Relaxed structures: CdHg3STe3

In CdHg3STe3, a fraction x of the Hg atoms was replaced by Mg. Every composition used one cell of 8 atoms with 3 of these sites, and the atoms and the lattice relaxed.

CdHg3STe3 (Pmm2), relaxed in r2SCAN+D4 (VASP):
{"group": "Pmm2", "cell": {"a": 4.523, "b": 9.067, "c": 6.346}, "sites": [["Cd", "1d", 0.5, 0.5, 0.9867], ["Hg", "1c", 0.5, 0, 0.0383], ["Hg", "2g", 0, 0.2324, 0.4862], ["S", "1a", 0, 0, 0.2496], ["Te", "1b", 0, 0.5, 0.2505], ["Te", "2h", 0.5, 0.2389, 0.7512]]}

CdHg3STe3 (Pmm2), relaxed in optB88-vdW (SIESTA):
{"group": "Pmm2", "cell": {"a": 4.533, "b": 9.103, "c": 6.339}, "sites": [["Cd", "1d", 0.5, 0.5, 0.985], ["Hg", "1c", 0.5, 0, 0.0421], ["Hg", "2g", 0, 0.2317, 0.4856], ["S", "1a", 0, 0, 0.2492], ["Te", "1b", 0, 0.5, 0.2514], ["Te", "2h", 0.5, 0.2378, 0.7506]]}

CdMgHg2STe3 (Pm), relaxed in r2SCAN+D4 (VASP):
{"group": "Pm", "cell": {"a": 6.283, "b": 4.513, "c": 9.004, "beta": 90.16}, "sites": [["Cd", "1b", 0.9903, 0.5, 0.4994], ["Hg", "1a", 0.4882, 0, 0.7655], ["Hg", "1b", 0.0354, 0.5, 0.0087], ["Mg", "1a", 0.4821, 0, 0.2231], ["S", "1a", 0.2541, 0, 0.0044], ["Te", "1a", 0.2568, 0, 0.4941], ["Te", "1b", 0.7374, 0.5, 0.2421], ["Te", "1b", 0.7555, 0.5, 0.7628]]}

CdMgHg2STe3 (Pm), relaxed in optB88-vdW (SIESTA):
{"group": "Pm", "cell": {"a": 6.259, "b": 4.534, "c": 9.078, "beta": 90.4}, "sites": [["Cd", "1b", 0.9885, 0.5, 0.499], ["Hg", "1a", 0.4953, 0, 0.7654], ["Hg", "1b", 0.0416, 0.5, 0.0169], ["Mg", "1a", 0.4726, 0, 0.2205], ["S", "1a", 0.25, 0, 0.9973], ["Te", "1a", 0.2582, 0, 0.4942], ["Te", "1b", 0.733, 0.5, 0.2415], ["Te", "1b", 0.7607, 0.5, 0.7652]]}

CdMg3STe3 (Pmm2), relaxed in r2SCAN+D4 (VASP):
{"group": "Pmm2", "cell": {"a": 4.43, "b": 8.919, "c": 6.176}, "sites": [["Cd", "1d", 0.5, 0.5, 0.9821], ["Mg", "1c", 0.5, 0, 0.049], ["Mg", "2g", 0, 0.2248, 0.4811], ["S", "1a", 0, 0, 0.2469], ["Te", "1b", 0, 0.5, 0.2636], ["Te", "2h", 0.5, 0.2311, 0.7481]]}
